PrRhNiSnSb (P4/nmm)

This crystal was derived from LaRhNiSnSb (P4/nmm) by replacing La by Pr.

Structure relaxed by PBEsol in the program VASP. Also run on that structure: the hybrid HSE06 (VASP). Relaxed separately: the machine-learned potential PET-OMat-S.

Computing times, on virtual CPUs of a shared Intel Xeon server
Method | k-points | One run
PBEsol (VASP) | 7×7×3 | not given
HSE06 (VASP) | 8×8×4 | not given
PET-OMat-S | n/a | under 1 s on 1 CPU
PBEsol+DMFT (w2dynamics) | 8×8×4 | 17 min on 8 CPUs
One run is the wall time to compute the 10-atom cell from scratch, at fixed geometry with those k-points, plus any analysis of its bands, orbitals and charges, which differs between methods. HSE06 (VASP) takes its exact exchange from every second k-point along each axis. DMFT's k-points and times are for primitive cells, which can have fewer atoms, and one run covers its bands and all the iterations of its loop.

PBEsol: Without U the 4f levels lie too near the Fermi level. HSE06: An open 4f shell can settle in one of several states. HSE06 tends to make a metal's bands too wide and its moments too large, so a GGA is often nearer to measurement. The density of states is a broadened average over interpolated bands, and can be 20% or more from the value at the Fermi level itself. The spins were started parallel, and another order may lie lower. A review of the runs doubts the density of states from PBEsol (VASP), as the average over energy may be far from the value at the Fermi level itself, and can even change the other way.

The crystal is tetragonal (P4/nmm). Its primitive cell in POSCAR format:
PrRhNiSnSb
1.0
0 0 4.3125
-4.3125 0 0
0 -10.5626 0
Ni Rh Sn Sb Pr
2 2 2 2 2
Direct
0.5 0 0.6287
0 0.5 0.3713
0 0 0
0.5 0.5 0
0 0 0.5
0.5 0.5 0.5
0.5 0 0.859
0 0.5 0.141
0.5 0 0.25
0 0.5 0.75

At 0 K, PET-OMat-S finds no imaginary vibration in a supercell of 40 atoms.

Formation energy (eV/atom): PBEsol gives −0.710, PET-OMat-S gives −0.721
Spin moment per atom (μB): PBEsol gives 0.47, HSE06 gives 0.46
Volume per atom (Å³): PBEsol gives 19.64, PET-OMat-S gives 20.60
Bulk modulus (GPa): PET-OMat-S gives 105
Density of states at E_F (states/eV per atom): PBEsol gives 2.15, HSE06 gives 0.30

It has no band gap in PBEsol, and the states at the Fermi level are mainly Pr f. It has none in HSE06 either. OFR2 in the program VASP has no result, as it failed a test of convergence. Dynamical mean-field theory (PBEsol+DMFT in w2dynamics; U = 8.5 eV and J = 0.93 eV on Ni d; U = 4.5 eV and J = 0.67 eV on Rh d; a static U of 2 eV on Sb p; no 4f states) describes the paramagnet at 600 K. Such results depend on U and J, and some true Mott insulators stay metals. The paramagnet is a Fermi liquid. It has a mass enhancement of 1.1 and no large unscreened d moment.